Relaxed structures: Ti4AlSi3

The amount of Ta in Ti4AlSi3 was varied, by putting it in place of one Ti atom in cells of 32 and 8 atoms. In each cell the atoms and the lattice relaxed.

Ti4AlSi3 (I4/mmm), relaxed in TPSS (VASP):
{"group": "I4/mmm", "cell": {"a": 5.46, "c": 7.75}, "sites": [["Al", "2a", 0, 0, 0], ["Si", "2b", 0, 0, 0.5], ["Si", "4c", 0, 0.5, 0], ["Ti", "8f", 0.25, 0.25, 0.25]]}

Ti4AlSi3 (I4/mmm), relaxed in PBE (CP2K):
{"group": "I4/mmm", "cell": {"a": 5.513, "c": 7.816}, "sites": [["Al", "2a", 0, 0, 0], ["Si", "2b", 0, 0, 0.5], ["Si", "4c", 0, 0.5, 0], ["Ti", "8f", 0.25, 0.25, 0.25]]}

Ta substituting for Ti in Ti4AlSi3 (I4/mmm), 6.25% Ta, relaxed in PBEsol (GPAW):
{"group": "P2/m", "cell": {"a": 7.739, "b": 7.714, "c": 7.745, "beta": 90.03}, "sites": [["Al", "2m", 0.25, 0, 0.7501], ["Al", "2n", 0.2517, 0.5, 0.2486], ["Si", "2m", 0.25, 0, 0.2498], ["Si", "2n", 0.2515, 0.5, 0.7513], ["Si", "4o", 0.0003, 0.2487, 0.2487], ["Si", "4o", 0.4999, 0.2499, 0.7501], ["Ta", "1f", 0, 0.5, 0.5], ["Ti", "1a", 0, 0, 0], ["Ti", "1b", 0, 0.5, 0], ["Ti", "1c", 0, 0, 0.5], ["Ti", "1d", 0.5, 0, 0], ["Ti", "1e", 0.5, 0.5, 0], ["Ti", "1g", 0.5, 0, 0.5], ["Ti", "1h", 0.5, 0.5, 0.5], ["Ti", "4o", 0.2501, 0.2498, 0.9998], ["Ti", "4o", 0.251, 0.2491, 0.4999]]}

Ta substituting for Ti in Ti4AlSi3 (I4/mmm), 6.25% Ta, relaxed in PBE (CP2K):
{"group": "P2/m", "cell": {"a": 7.822, "b": 7.748, "c": 7.866, "beta": 90.04}, "sites": [["Al", "2m", 0.2487, 0, 0.7517], ["Al", "2n", 0.25, 0.5, 0.2501], ["Si", "2m", 0.249, 0, 0.2487], ["Si", "2n", 0.2499, 0.5, 0.75], ["Si", "4o", 0.2489, 0.251, 0.5004], ["Si", "4o", 0.25, 0.25, 0.0001], ["Ta", "1g", 0.5, 0, 0.5], ["Ti", "1a", 0, 0, 0], ["Ti", "1b", 0, 0.5, 0], ["Ti", "1c", 0, 0, 0.5], ["Ti", "1d", 0.5, 0, 0], ["Ti", "1e", 0.5, 0.5, 0], ["Ti", "1f", 0, 0.5, 0.5], ["Ti", "1h", 0.5, 0.5, 0.5], ["Ti", "4o", 0.0003, 0.2501, 0.2499], ["Ti", "4o", 0.4999, 0.2507, 0.7509]]}

Ta substituting for Ti in Ti4AlSi3 (I4/mmm), 25% Ta, relaxed in PBEsol (GPAW):
8
Lattice="3.6791 0.0103 4.1229 3.6791 -0.0103 -4.1229 -3.6791 3.8762 0.0102" pbc="T T T"
Ti 3.679 -0.01 -3.914
Si 1.84 1.928 -3.909
Ti 1.84 -0.005 -1.852
Ta 5.519 -0.005 -1.852
Si 0 1.933 -1.847
Si 3.679 1.933 -1.847
Ti 3.679 0.001 0.209
Al 1.84 1.939 0.214

Ta substituting for Ti in Ti4AlSi3 (I4/mmm), 25% Ta, relaxed in TPSS (VASP):
8
Lattice="3.694 0.0088 4.1201 3.694 -0.0088 -4.1201 -3.694 3.8792 0.0087" pbc="T T T"
Ti 3.694 -0.008 -3.911
Si 1.847 1.931 -3.907
Ti 1.847 -0.004 -1.851
Ta 5.541 -0.004 -1.851
Si 0 1.936 -1.847
Si 3.694 1.936 -1.847
Ti 3.694 0 0.209
Al 1.847 1.94 0.213

Ta substituting for Ti in Ti4AlSi3 (I4/mmm), 25% Ta, relaxed in PBE (CP2K):
8
Lattice="3.6969 0.0191 4.1923 3.6969 -0.0191 -4.1923 -3.6969 3.905 0.0186" pbc="T T T"
Ti 3.697 -0.018 -3.98
Si 1.848 1.934 -3.97
Ti 1.848 -0.009 -1.883
Ta 5.545 -0.009 -1.883
Si 0 1.944 -1.874
Si 3.697 1.944 -1.874
Ti 3.697 0.001 0.213
Al 1.848 1.953 0.222
